Relaxed structures: InGaSeTe

Sheets with different numbers of (0001) layers were taken from layered InGaSeTe, stacked as in the bulk. Indices refer to the conventional cell of the ordered crystal (P3m1). Each sheet stands free in vacuum, and its atoms and in-plane lattice relaxed.

A sheet of InGaSeTe (P3m1), 1 layer, relaxed in PBE+D3(BJ) (VASP):
4
Lattice="4.0366 0 0 -2.0183 3.4958 0 0 0 18.2107" pbc="T T F"
Te 2.018 1.165 6.484
In 0 0 8.037
Ga 0 0 10.659
Se 2.018 1.165 11.734

A sheet of InGaSeTe (P3m1), 2 layers, relaxed in PBE+D3(BJ) (VASP):
8
Lattice="4.05 0 0 -2.025 3.5074 0 0 0 26.3423" pbc="T T F"
Te 2.025 1.169 6.478
In 0 0 8.024
Ga 0 0 10.645
Se 2.025 1.169 11.708
Se 0 2.338 14.663
In 2.025 1.169 15.937
Ga 2.025 1.169 18.559
Te 0 2.338 19.863

A sheet of InGaSeTe (P3m1), 3 layers, relaxed in PBE+D3(BJ) (VASP):
12
Lattice="4.0493 0 0 -2.0247 3.5068 0 0 0 34.7819" pbc="T T F"
Te 2.025 1.169 6.482
In 0 0 8.027
Ga 0 0 10.647
Se 2.025 1.169 11.71
Se 0 2.338 14.644
In 2.025 1.169 15.916
Ga 2.025 1.169 18.536
Te 0 2.338 19.839
Te 2.025 1.169 23.083
In 0 0 24.629
Ga 0 0 27.251
Se 2.025 1.169 28.313

A sheet of InGaSeTe (P3m1), 4 layers, relaxed in PBE+D3(BJ) (VASP):
16
Lattice="4.0536 0 0 -2.0268 3.5105 0 0 0 42.9136" pbc="T T F"
Te 2.027 1.17 6.5
In 0 0 8.043
Ga 0 0 10.664
Se 2.027 1.17 11.724
Se 0 2.34 14.651
In 2.027 1.17 15.92
Ga 2.027 1.17 18.54
Te 0 2.34 19.841
Te 2.027 1.17 23.071
In 0 0 24.614
Ga 0 0 27.234
Se 2.027 1.17 28.286
Se 0 2.34 31.219
In 2.027 1.17 32.49
Ga 2.027 1.17 35.112
Te 0 2.34 36.414
